Relaxed structures from a DFT study of F on N's site in BN (P63/mmc)

They can include metastable forms and reference structures, such as a clean host or a free molecule. Learned potentials proposed many of the starting structures, and made any amorphous part.

A periodic cell (B48FN47, charge -1, net moment 1 μB), relaxed in DD-RSH-CAM:
96
Lattice="3.7508 -6.4965 6.5286 -7.5016 0 6.5286 -5.001 -8.662 0" pbc="T T T"
N -6.255 -7.953 1.548
B -3.749 -9.394 1.597
N -3.746 -7.953 1.56
B -5 -7.233 1.587
B -2.499 -7.231 1.606
N -5.001 -5.787 1.572
N -2.497 -5.785 1.602
B -3.752 -5.066 1.589
B -1.245 -5.066 1.649
N -3.752 -3.62 1.584
N -1.247 -3.621 1.617
B -2.499 -2.9 1.59
B 0.005 -2.899 1.637
N -2.503 -1.456 1.575
N 0.001 -1.456 1.584
B -1.251 -0.732 1.574
N -3.788 -9.465 4.749
N -6.202 -9.442 4.716
B -5.944 -8.001 4.735
N -6.254 -4.972 4.724
N -3.747 -5 4.719
B -3.734 -3.572 4.716
B -6.254 -3.549 4.737
N -5.007 -11.64 4.825
B -5.001 -10.21 4.758
B -7.457 -10.104 4.761
B -2.538 -10.144 4.832
N -8.702 -9.362 4.81
B -4.04 -8.02 4.755
B -8.619 -7.915 4.841
N -2.674 -7.255 4.829
N -7.321 -7.217 4.814
B -7.445 -5.776 4.806
B -2.561 -5.815 4.809
N -1.286 -5.108 4.842
B -1.265 -3.665 4.808
N -2.482 -2.888 4.753
N -4.987 -2.841 4.752
B -4.968 -1.405 4.817
B -3.754 -12.329 4.881
N -2.506 -11.593 4.882
N -1.292 -9.406 4.867
B -1.376 -7.957 4.867
N -0.072 -7.255 4.899
B -0.032 -5.816 4.892
N 1.239 -5.102 4.923
B -5.004 -5.524 5.121
F -5.016 -6.246 6.214
B -3.751 -13.727 8.11
N -3.751 -12.281 8.116
B -5.001 -11.559 8.149
B -2.499 -11.56 8.119
N -2.505 -10.113 8.137
B -1.254 -9.395 8.131
B -0.003 -7.229 8.129
N -0.004 -5.786 8.132
N -6.253 -12.282 8.172
B -7.503 -11.56 8.195
N -9.999 -10.117 8.155
N -7.498 -10.116 8.179
N -5.002 -10.115 8.182
B -8.748 -9.394 8.167
B -6.248 -9.387 8.211
B -3.754 -9.386 8.193
N -8.748 -7.951 8.172
N -1.254 -7.951 8.157
B -7.497 -7.229 8.248
B -2.505 -7.228 8.238
B -1.255 -5.065 8.185
N -6.248 -3.623 8.246
B -5 -2.897 8.225
N -6.248 -7.947 8.309
N -3.753 -7.946 8.3
N -7.496 -5.784 8.268
N -2.505 -5.784 8.27
N -3.752 -3.622 8.259
B -5 -7.22 8.394
B -6.243 -5.067 8.368
B -3.757 -5.066 8.373
N -5 -5.777 8.555
N -3.758 -9.354 11.343
B -7.454 -14.424 11.429
N -6.176 -13.712 11.408
B -8.746 -12.29 11.435
B -6.222 -12.271 11.405
N -7.493 -11.56 11.422
N -4.972 -11.551 11.371
B -7.526 -10.113 11.414
B -4.999 -10.105 11.379
N -6.266 -9.395 11.418
B -6.294 -7.953 11.434
B -3.752 -7.921 11.404
N -2.483 -7.2 11.404
N -8.731 -13.73 11.455
N -5.02 -7.231 11.453
B -4.998 -5.795 11.455

A periodic cell (B48FN47, charge -2), relaxed in DD-RSH-CAM:
96
Lattice="3.7508 -6.4965 6.5286 -7.5016 0 6.5286 -5.001 -8.662 0" pbc="T T T"
B -3.75 -9.396 1.621
N -6.255 -7.955 1.585
N -3.748 -7.957 1.599
B -2.502 -7.234 1.626
N -5.002 -5.784 1.571
N -2.495 -5.789 1.601
B -3.752 -5.07 1.594
B -1.245 -5.069 1.642
N -3.753 -3.622 1.572
N -1.247 -3.622 1.611
B -2.502 -2.903 1.587
B 0.006 -2.902 1.633
N -2.503 -1.46 1.58
N 0 -1.46 1.594
B -1.252 -0.732 1.601
B -5.001 -7.23 1.655
N -6.273 -4.991 4.578
N -3.73 -5.018 4.57
B -5.001 -10.199 4.705
B -7.442 -10.099 4.739
N -3.792 -9.453 4.718
N -6.197 -9.432 4.675
B -6.253 -3.579 4.688
B -3.73 -3.599 4.656
N -4.986 -2.858 4.714
N -2.478 -2.892 4.721
N -5.002 -11.637 4.774
B -2.552 -10.128 4.818
N -8.699 -9.366 4.838
B -7.449 -5.775 4.806
B -2.559 -5.813 4.798
N -1.276 -5.102 4.839
B -1.259 -3.663 4.775
B -4.96 -1.42 4.822
B -3.753 -12.325 4.855
N -2.508 -11.588 4.859
N -1.297 -9.399 4.904
B -5.89 -7.971 4.916
B -4.095 -7.994 4.944
B -8.611 -7.913 4.911
B -1.388 -7.944 4.936
N -7.33 -7.208 4.946
N -0.07 -7.249 4.936
B -0.029 -5.811 4.907
B -5.007 -5.666 4.878
N 1.245 -5.101 4.922
N -2.673 -7.243 4.955
F -5.01 -6.065 6.167
B -3.75 -13.73 8.129
N -3.753 -12.284 8.114
B -4.998 -11.558 8.143
B -2.499 -11.561 8.12
N -2.504 -10.114 8.117
B -1.254 -9.394 8.118
B -0.002 -7.231 8.134
N -0.006 -5.787 8.139
N -6.252 -12.283 8.166
B -7.503 -11.563 8.184
N -9.998 -10.12 8.155
N -7.498 -10.119 8.172
N -5.001 -10.115 8.171
B -8.748 -9.395 8.168
B -6.248 -9.387 8.197
B -3.753 -9.386 8.174
N -8.749 -7.953 8.18
N -1.253 -7.951 8.15
B -7.495 -7.233 8.243
B -2.507 -7.231 8.227
B -1.256 -5.066 8.181
N -6.247 -3.628 8.228
N -3.752 -3.624 8.242
B -5 -2.9 8.209
N -6.249 -7.95 8.308
N -3.752 -7.948 8.295
N -7.497 -5.787 8.258
N -2.505 -5.786 8.259
B -6.241 -5.073 8.343
B -3.759 -5.07 8.348
B -5.001 -7.22 8.357
N -4.999 -5.78 8.533
N -3.758 -9.361 11.345
N -6.18 -13.71 11.447
B -8.752 -12.286 11.439
B -6.228 -12.267 11.435
N -7.501 -11.556 11.437
N -4.984 -11.548 11.392
B -7.535 -10.105 11.438
B -5.003 -10.106 11.388
N -6.27 -9.392 11.438
B -3.75 -7.93 11.415
N -2.48 -7.209 11.42
B -7.45 -14.431 11.451
N -8.728 -13.73 11.461
B -6.296 -7.95 11.455
N -5.019 -7.232 11.467
B -4.994 -5.794 11.463

A periodic cell (B48FN47, charge +1, net moment 1 μB), relaxed in HSE06:
96
Lattice="3.7508 -6.4965 6.5286 -7.5016 0 6.5286 -5.001 -8.662 0" pbc="T T T"
B -3.752 -9.389 1.606
N -6.253 -7.941 1.589
N -3.753 -7.943 1.592
B -5.005 -7.221 1.567
B -2.502 -7.219 1.61
N -5.005 -5.775 1.586
N -2.502 -5.775 1.619
B -3.752 -5.053 1.597
B -1.25 -5.052 1.637
N -3.752 -3.611 1.619
N -1.253 -3.61 1.635
B -2.502 -2.886 1.626
B -0.002 -2.889 1.629
N -2.502 -1.443 1.631
N -0.002 -1.445 1.619
B -1.252 -0.723 1.611
F -4.757 -7.083 4.23
B -3.621 -7.968 4.724
B -4.967 -5.658 4.723
N -3.771 -9.355 4.834
N -6.243 -5.091 4.825
N -3.727 -5.039 4.848
B -3.755 -12.262 4.891
N -5.005 -11.53 4.905
N -2.508 -11.537 4.891
B -5.028 -10.094 4.948
B -2.494 -10.101 4.879
N -1.249 -9.376 4.895
B -1.212 -7.94 4.903
N -2.468 -7.202 4.851
N 0.017 -7.216 4.913
B -7.519 -5.801 4.941
B -2.464 -5.753 4.852
B 0.013 -5.772 4.899
N -1.236 -5.039 4.893
N 1.25 -5.044 4.89
B -6.253 -3.615 4.874
B -3.748 -3.586 4.898
B -1.25 -3.595 4.908
N -5.006 -2.896 4.89
N -2.505 -2.883 4.915
B -5.021 -1.447 4.904
B -7.534 -10.114 4.97
N -8.776 -9.39 4.952
B -8.795 -7.95 4.965
N -6.283 -9.398 5.089
N -7.543 -7.232 5.087
B -6.409 -8.02 5.386
B -3.753 -13.716 8.139
N -3.752 -12.272 8.148
B -2.505 -11.548 8.129
N -2.503 -10.105 8.146
N -6.253 -12.273 8.169
B -7.503 -11.552 8.176
B -5.003 -11.551 8.164
N -10.004 -10.108 8.159
N -7.505 -10.109 8.195
N -5.004 -10.107 8.186
B -8.754 -9.386 8.183
B -6.255 -9.388 8.213
B -3.754 -9.384 8.169
B -1.251 -9.384 8.152
N -8.756 -7.941 8.181
N -6.257 -7.944 8.222
N -3.754 -7.941 8.161
N -1.253 -7.942 8.154
B -7.506 -7.22 8.209
B -5.004 -7.22 8.175
B -2.502 -7.219 8.158
B -0.002 -7.219 8.158
N -7.504 -5.777 8.184
N -5.004 -5.777 8.164
N -2.503 -5.776 8.153
N -0.001 -5.776 8.158
B -6.253 -5.055 8.175
B -3.753 -5.055 8.162
B -1.251 -5.054 8.164
N -6.254 -3.612 8.162
N -3.754 -3.611 8.161
B -5.003 -2.89 8.163
B -7.52 -14.437 11.415
N -8.762 -13.709 11.415
N -6.273 -13.718 11.425
B -8.755 -12.265 11.418
B -6.257 -12.277 11.429
N -4.998 -11.559 11.427
N -7.502 -11.55 11.424
B -7.499 -10.11 11.425
B -5 -10.114 11.415
N -6.248 -9.391 11.425
N -3.747 -9.398 11.42
B -6.238 -7.946 11.429
B -3.753 -7.947 11.422
N -4.998 -7.221 11.423
N -2.512 -7.221 11.419
B -5.003 -5.774 11.421

A periodic cell (B48FN47, charge +1, net moment 1 μB), relaxed in DD-RSH-CAM:
96
Lattice="3.7508 -6.4965 6.5286 -7.5016 0 6.5286 -5.001 -8.662 0" pbc="T T T"
B -3.751 -9.388 1.616
N -6.254 -7.942 1.603
N -3.754 -7.942 1.613
B -5.006 -7.221 1.586
B -2.502 -7.22 1.619
N -5.004 -5.776 1.608
N -2.503 -5.776 1.625
B -3.752 -5.052 1.607
B -1.251 -5.053 1.636
N -3.751 -3.61 1.621
N -1.252 -3.611 1.633
B -2.501 -2.886 1.625
B -0.003 -2.888 1.629
N -2.503 -1.443 1.63
N -0.001 -1.444 1.625
B -1.252 -0.724 1.618
F -4.738 -7.074 4.286
B -3.612 -7.965 4.725
B -4.958 -5.654 4.724
N -3.77 -9.351 4.836
N -2.46 -7.203 4.844
B -2.46 -5.753 4.848
N -6.238 -5.095 4.827
N -3.721 -5.034 4.842
B -3.756 -12.261 4.893
N -5.005 -11.526 4.903
N -2.509 -11.536 4.893
B -5.032 -10.09 4.941
B -2.494 -10.099 4.879
N -8.781 -9.392 4.939
N -1.248 -9.377 4.892
B -8.802 -7.952 4.95
B -1.206 -7.94 4.897
N 0.02 -7.214 4.908
B -7.518 -5.804 4.936
B 0.014 -5.77 4.898
N -1.235 -5.038 4.889
N 1.251 -5.044 4.893
B -6.254 -3.616 4.874
B -3.747 -3.584 4.892
B -1.249 -3.594 4.903
N -5.007 -2.897 4.887
N -2.505 -2.883 4.907
B -5.023 -1.448 4.9
B -7.539 -10.117 4.952
N -6.292 -9.4 5.065
N -7.552 -7.236 5.063
B -6.425 -8.027 5.369
B -3.753 -13.715 8.147
B -2.504 -11.548 8.14
N -2.504 -10.105 8.15
N -6.253 -12.273 8.167
N -3.752 -12.272 8.154
B -7.503 -11.552 8.174
B -5.004 -11.551 8.164
N -10.004 -10.109 8.163
N -7.506 -10.108 8.19
N -5.005 -10.107 8.182
B -8.754 -9.386 8.182
B -6.255 -9.387 8.209
B -3.755 -9.385 8.168
B -1.251 -9.385 8.152
N -8.755 -7.941 8.181
N -6.257 -7.944 8.221
N -3.754 -7.942 8.16
N -1.254 -7.942 8.153
B -7.505 -7.219 8.206
B -5.005 -7.221 8.178
B -2.503 -7.218 8.158
B -0.003 -7.22 8.157
N -7.504 -5.776 8.18
N -5.005 -5.778 8.163
N -2.503 -5.775 8.153
N 0 -5.777 8.157
B -6.253 -5.054 8.172
B -3.754 -5.055 8.162
B -1.25 -5.054 8.162
N -6.255 -3.611 8.162
N -3.753 -3.612 8.161
B -5.003 -2.891 8.163
B -7.523 -14.436 11.418
N -8.764 -13.708 11.42
N -6.277 -13.718 11.424
B -8.755 -12.264 11.421
B -6.259 -12.277 11.429
N -4.997 -11.563 11.427
N -7.503 -11.548 11.425
B -7.496 -10.108 11.425
B -4.999 -10.117 11.416
N -6.245 -9.391 11.425
N -3.748 -9.398 11.42
B -6.238 -7.946 11.431
B -3.752 -7.946 11.424
N -4.998 -7.222 11.425
N -2.512 -7.219 11.421
B -5.003 -5.774 11.422
